Relaxed structures: Ga6P5As

In Ga6P5As, a fraction x of the Ga atoms was replaced by Al. Every composition used one cell of 12 atoms with 6 of these sites, and the atoms and the lattice relaxed.

Ga6P5As (C2), relaxed in HSE06:
{"group": "C2", "cell": {"a": 12.297, "b": 5.5, "c": 7.779, "beta": 108.43}, "sites": [["As", "2b", 0, 0.5839, 0.5], ["Ga", "4c", 0.0005, 0.3278, 0.7555], ["Ga", "4c", 0.1672, 0.8316, 0.083], ["Ga", "4c", 0.1705, 0.8408, 0.5858], ["P", "2a", 0, 0.5833, 0], ["P", "4c", 0.1667, 0.0833, 0.3314], ["P", "4c", 0.1674, 0.083, 0.8357]]}

Ga6P5As (C2), relaxed in PBEsol:
{"group": "C2", "cell": {"a": 12.24, "b": 5.473, "c": 7.743, "beta": 108.43}, "sites": [["As", "2b", 0, 0.584, 0.5], ["Ga", "4c", 0.0005, 0.3276, 0.7558], ["Ga", "4c", 0.1672, 0.8314, 0.083], ["Ga", "4c", 0.1706, 0.8411, 0.5858], ["P", "2a", 0, 0.5834, 0], ["P", "4c", 0.1667, 0.0833, 0.3313], ["P", "4c", 0.1674, 0.083, 0.8358]]}

Ga6P5As (C2), relaxed in r2SCAN:
{"group": "C2", "cell": {"a": 12.267, "b": 5.486, "c": 7.76, "beta": 108.43}, "sites": [["As", "2b", 0, 0.5839, 0.5], ["Ga", "4c", 0.0005, 0.3277, 0.7555], ["Ga", "4c", 0.1672, 0.8316, 0.083], ["Ga", "4c", 0.1705, 0.8407, 0.5858], ["P", "2a", 0, 0.5833, 0], ["P", "4c", 0.1667, 0.0833, 0.3314], ["P", "4c", 0.1674, 0.083, 0.8356]]}

Ga6P5As (C2), relaxed in r2SCAN+D3(BJ)-ATM:
{"group": "C2", "cell": {"a": 12.224, "b": 5.466, "c": 7.732, "beta": 108.43}, "sites": [["As", "2b", 0, 0.5839, 0.5], ["Ga", "4c", 0.0005, 0.3277, 0.7556], ["Ga", "4c", 0.1671, 0.8315, 0.083], ["Ga", "4c", 0.1705, 0.8408, 0.5858], ["P", "2a", 0, 0.5833, 0], ["P", "4c", 0.1667, 0.0833, 0.3314], ["P", "4c", 0.1674, 0.083, 0.8357]]}

Al2Ga4P5As (P1), relaxed in HSE06:
12
Lattice="6.1517 -2.7525 0.0012 6.1515 2.752 0.0011 -2.4592 -0.0001 7.3846" pbc="T T T"
Ga 8.005 1.825 0.614
P 9.839 0.456 1.218
Ga 5.545 -0.946 1.807
P 1.238 0.459 2.446
Al 9.187 -0.877 3.061
As 4.917 0.461 3.697
Ga 0.656 -0.878 4.324
P 8.61 0.457 4.938
Al 4.299 -0.95 5.582
P 0.004 0.457 6.171
Ga 1.84 1.825 6.774
P 3.694 0.459 7.384

Al2Ga4P5As (P1), relaxed in PBEsol:
12
Lattice="6.1302 -2.7423 0.0009 6.1302 2.7421 0.0011 -2.4509 0.0003 7.3598" pbc="T T T"
P 6.132 0.463 0.003
Ga 7.978 1.818 0.612
P 9.806 0.459 1.209
Ga 5.528 -0.943 1.797
P 1.23 0.454 2.434
Al 9.153 -0.872 3.048
As 4.903 0.459 3.682
Ga 0.654 -0.873 4.31
P 8.574 0.454 4.925
Al 4.284 -0.947 5.566
P 0.007 0.453 6.152
Ga 1.832 1.818 6.754

Al2Ga4P5As (P1), relaxed in r2SCAN:
12
Lattice="6.1422 -2.7478 0.0011 6.1421 2.7475 0.0011 -2.4555 0.0001 7.3737" pbc="T T T"
P 6.144 0.461 0.001
Ga 7.993 1.822 0.613
P 9.824 0.458 1.214
Ga 5.537 -0.944 1.803
P 1.234 0.457 2.441
Al 9.173 -0.877 3.055
As 4.911 0.46 3.69
Ga 0.654 -0.878 4.317
P 8.595 0.456 4.932
Al 4.293 -0.947 5.574
P 0.006 0.455 6.162
Ga 1.836 1.823 6.766

Al2Ga4P5As (P1), relaxed in r2SCAN+D3(BJ)-ATM:
12
Lattice="6.1209 -2.7383 0.0011 6.1208 2.738 0.0012 -2.4469 0.0001 7.3482" pbc="T T T"
P 6.123 0.46 0.001
Ga 7.965 1.816 0.611
P 9.79 0.457 1.21
Ga 5.518 -0.941 1.797
P 1.229 0.455 2.433
Al 9.141 -0.873 3.045
As 4.894 0.458 3.677
Ga 0.652 -0.875 4.303
P 8.564 0.454 4.915
Al 4.278 -0.944 5.555
P 0.006 0.453 6.141
Ga 1.83 1.817 6.742

Al3Ga3P5As (P1), relaxed in HSE06:
12
Lattice="6.1524 -2.7536 0.0021 6.1525 2.7538 0.0022 -2.4584 0.0001 7.3868" pbc="T T T"
Al 8.005 1.827 0.616
P 9.839 0.458 1.218
Ga 5.546 -0.946 1.81
P 1.24 0.459 2.446
Al 9.188 -0.877 3.063
As 4.917 0.462 3.699
Ga 0.656 -0.879 4.326
P 8.614 0.458 4.941
Al 4.301 -0.95 5.585
P 0.004 0.456 6.175
Ga 1.842 1.826 6.775
P 3.698 0.46 7.387

Al3Ga3P5As (P1), relaxed in PBEsol:
12
Lattice="6.1354 -2.745 0.0014 6.1357 2.7456 0.0019 -2.4522 0.0005 7.3669" pbc="T T T"
P 6.135 0.459 0.002
Al 7.983 1.821 0.614
P 9.818 0.457 1.211
Ga 5.531 -0.944 1.804
P 1.233 0.457 2.441
Al 9.162 -0.871 3.053
As 4.906 0.462 3.687
Ga 0.655 -0.875 4.314
P 8.585 0.457 4.93
Al 4.289 -0.947 5.57
P 0.008 0.455 6.156
Ga 1.836 1.821 6.756

Al3Ga3P5As (P1), relaxed in r2SCAN:
12
Lattice="6.146 -2.7503 0.002 6.1461 2.7507 0.0023 -2.4559 0.0002 7.3797" pbc="T T T"
P 6.147 0.459 0.002
Al 7.996 1.825 0.615
P 9.832 0.458 1.216
Ga 5.54 -0.945 1.809
P 1.236 0.458 2.446
Al 9.18 -0.876 3.06
As 4.913 0.462 3.695
Ga 0.655 -0.879 4.322
P 8.603 0.458 4.937
Al 4.297 -0.948 5.578
P 0.007 0.456 6.167
Ga 1.84 1.825 6.768

Al3Ga3P5As (P1), relaxed in r2SCAN+D3(BJ)-ATM:
12
Lattice="6.1249 -2.7409 0.002 6.1251 2.7413 0.0023 -2.4474 0.0003 7.3545" pbc="T T T"
P 6.126 0.458 0.002
Al 7.969 1.819 0.613
P 9.798 0.456 1.212
Ga 5.521 -0.942 1.803
P 1.232 0.457 2.437
Al 9.148 -0.873 3.05
As 4.896 0.46 3.682
Ga 0.653 -0.876 4.307
P 8.573 0.456 4.92
Al 4.282 -0.944 5.559
P 0.007 0.455 6.146
Ga 1.834 1.818 6.745

Al5GaP5As (P1), relaxed in PBEsol:
12
Lattice="6.1467 -2.7487 0.0002 6.147 2.7493 0.0006 -2.4583 0.0004 7.3791" pbc="T T T"
Al 7.998 1.824 0.611
P 9.832 0.455 1.211
Al 5.54 -0.946 1.802
P 1.237 0.456 2.444
Al 9.18 -0.876 3.058
As 4.916 0.461 3.69
Al 0.656 -0.877 4.324
P 8.601 0.456 4.939
Al 4.294 -0.945 5.577
P 0.006 0.459 6.167
Ga 1.837 1.823 6.767
P 3.687 0.465 7.379

Al5GaP5As (P1), relaxed in r2SCAN:
12
Lattice="6.1564 -2.7531 0.0002 6.1566 2.7535 0.0005 -2.4622 0.0003 7.3899" pbc="T T T"
P 6.156 0.462 0
Al 8.01 1.828 0.612
P 9.846 0.458 1.216
Al 5.548 -0.946 1.807
P 1.237 0.457 2.449
Al 9.196 -0.881 3.063
As 4.924 0.461 3.695
Al 0.655 -0.881 4.329
P 8.616 0.458 4.942
Al 4.302 -0.945 5.583
P 0.004 0.458 6.174
Ga 1.84 1.827 6.777

Al5GaP5As (P1), relaxed in r2SCAN+D3(BJ)-ATM:
12
Lattice="6.1356 -2.7438 0.0002 6.1358 2.7443 0.0005 -2.4538 0.0003 7.365" pbc="T T T"
P 6.135 0.461 0
Al 7.983 1.822 0.61
P 9.813 0.456 1.211
Al 5.529 -0.943 1.801
P 1.233 0.456 2.441
Al 9.165 -0.878 3.053
As 4.908 0.46 3.683
Al 0.653 -0.878 4.314
P 8.587 0.457 4.926
Al 4.287 -0.942 5.564
P 0.004 0.457 6.154
Ga 1.834 1.821 6.754

Al6P5As (C2), relaxed in PBEsol:
{"group": "C2", "cell": {"a": 12.305, "b": 5.503, "c": 7.784, "beta": 108.43}, "sites": [["Al", "4c", 0.0005, 0.3279, 0.7555], ["Al", "4c", 0.1671, 0.8316, 0.083], ["Al", "4c", 0.1704, 0.8406, 0.5857], ["As", "2b", 0, 0.584, 0.5], ["P", "2a", 0, 0.5837, 0], ["P", "4c", 0.1667, 0.0831, 0.3313], ["P", "4c", 0.1674, 0.083, 0.8357]]}

Al6P5As (C2), relaxed in r2SCAN:
{"group": "C2", "cell": {"a": 12.322, "b": 5.51, "c": 7.794, "beta": 108.43}, "sites": [["Al", "4c", 0.0005, 0.3281, 0.7552], ["Al", "4c", 0.1671, 0.8318, 0.083], ["Al", "4c", 0.1702, 0.8402, 0.5856], ["As", "2b", 0, 0.5839, 0.5], ["P", "2a", 0, 0.5835, 0], ["P", "4c", 0.1667, 0.0832, 0.3315], ["P", "4c", 0.1674, 0.083, 0.8356]]}

Al6P5As (C2), relaxed in r2SCAN+D3(BJ)-ATM:
{"group": "C2", "cell": {"a": 12.281, "b": 5.492, "c": 7.768, "beta": 108.43}, "sites": [["Al", "4c", 0.0005, 0.3281, 0.7552], ["Al", "4c", 0.1671, 0.8318, 0.083], ["Al", "4c", 0.1702, 0.8402, 0.5856], ["As", "2b", 0, 0.5839, 0.5], ["P", "2a", 0, 0.5836, 0], ["P", "4c", 0.1667, 0.0832, 0.3314], ["P", "4c", 0.1674, 0.083, 0.8356]]}
